Relaxed structures: MgI2O6

Sheets with different numbers of (0001) layers were taken from layered MgI2O6, stacked as in the bulk. Indices refer to the conventional cell of the ordered crystal (P3). Each sheet stands free in vacuum, and its atoms and in-plane lattice relaxed.

MgI2O6 (P3), relaxed in PBE+D3(BJ) (GPAW) (doubtful):
{"group": "P3", "cell": {"a": 5.611, "c": 4.656}, "sites": [["I", "1a", 0, 0, 0.466], ["I", "1c", "2/3", "1/3", 0.989], ["Mg", "1b", "1/3", "2/3", 0.4283], ["O", "3d", 0.0674, 0.7478, 0.6677], ["O", "3d", 0.4051, 0.0194, 0.1889]]}

A sheet of MgI2O6 (P3), 1 layer, relaxed in PBE+D3(BJ) (GPAW) (doubtful):
9
Lattice="5.7813 0 0 -2.8907 5.0068 0 0 0 16.1402" pbc="T T F"
I 2.891 1.669 6.529
O 2.395 0.014 7.216
O 4.572 2.067 7.216
O 1.705 2.926 7.216
Mg 0 3.338 8.79
I 0 0 8.871
O 0.437 1.608 9.683
O -1.717 3.824 9.683
O 1.279 4.581 9.683
